Trigonal RbMnVO4 from first principles

The starting structure is that of KNiAsO4 (R-3), with As replaced by V, K replaced by Rb, and Ni replaced by Mn.

Method
VASP relaxed the atoms and the lattice in PBE+U, with PBE PAW potentials (O, V_pv, Mn_pv, Rb_sv), a 520 eV cutoff, Gaussian smearing of 0.05 eV, U = 3.25 eV on V d, U = 3.9 eV on Mn d and 5×5×5 k-points along the computed cell's own vectors. r2SCAN was run once at that geometry, with no U, from the same starting spins. The spins are collinear and spin–orbit coupling is left out, so no moment has an orbital part. An atom's moment is the part within a sphere round it, so the atoms' moments needn't add up to the cell's. In a test, such moments on V to Ni lay typically 0.2 to 0.4 μB from measured ordered moments. In a test, a search of spin orders like the one below ended with antiparallel spins for three in four known antiferromagnets, and with parallel ones for seven in eight ferromagnets.

Computing times, on virtual CPUs of a shared Intel Xeon server
Method | k-points | Work | Runs | Total CPU time
PBE+U (VASP) | 5×5×5 | 1 cell of 14 atoms, relaxed | 7 | 5.2 h
r2SCAN (VASP) | 5×5×5 | 1 cell of 14 atoms, fixed geometry | 1 | 32 min
A total includes any relaxation, mostly from another method's geometry, and further runs for band edges, spin states, other properties or references, whose cells and meshes can differ.

The PBE+U formation energy is against the pure elements, each relaxed by the same method but with no U on V or Mn. It includes the fitted corrections of Wang et al. (2021) that the Materials Project uses: −0.687 eV for each O, −1.700 eV for each V and −1.668 eV for each Mn. In a test on known compounds, such values lay typically 0.05 eV per atom from measured enthalpies, and over 0.18 in one case of ten. It doesn't show whether the crystal is stable against other compounds.

Results
Property | Method and value
Net spin moment of the 14-atom cell | PBE+U gives 0.00 μB, r2SCAN gives 0.00 μB
Formation energy | PBE+U gives −2.342 eV/atom
Volume | PBE+U gives 17.49 Å³ per atom

In PBE+U the state given has antiparallel spins that cancel, and a gap at the computed k-points. Its spins started with sizes of 5 μB on Mn. The crystal was first relaxed from a start with parallel spins, and two other patterns of signs were then tried at that geometry. The lower lay 46 meV per atom of Mn below the first state, so it was relaxed in its turn and is the one given. The first had parallel spins, with a net moment of 10.00 μB for this cell. An order that wasn't tried may lie lower. The relaxation kept the symmetry of the atoms and their starting spins. Any distortions of under 0.02 Å were then averaged out.

Structure
The crystal is trigonal (R-3). Its 14-atom cell in fractional coordinates:
a, b, c = 5.301, 5.301, 10.517 Å; α, β, γ = 90°, 104.6°, 120°
O 0.7669 0.8834 0.6503
O 0.2331 0.1166 0.3497
O 0.7612 0.7293 0.1232
O 0.3939 0.032 0.1232
O 0.9088 0.6381 0.8768
O 0.2388 0.2707 0.8768
O 0.0912 0.3619 0.1232
O 0.6061 0.968 0.8768
V 0.1194 0.0597 0.1791
V 0.8806 0.9403 0.8209
Mn 0.3276 0.6638 0.9914
Mn 0.6724 0.3362 0.0086
Rb 0.4255 0.2127 0.6382
Rb 0.5745 0.7873 0.3618

Spin moments in μB, in the same order of atoms:
PBE+U: 0.00 0.00 0.00 0.00 0.00 0.00 0.00 0.00 −0.01 0.01 4.57 −4.57 0.00 0.00
r2SCAN: 0.00 0.00 0.00 0.00 0.00 0.00 0.00 0.00 −0.01 0.01 4.44 −4.44 0.00 0.00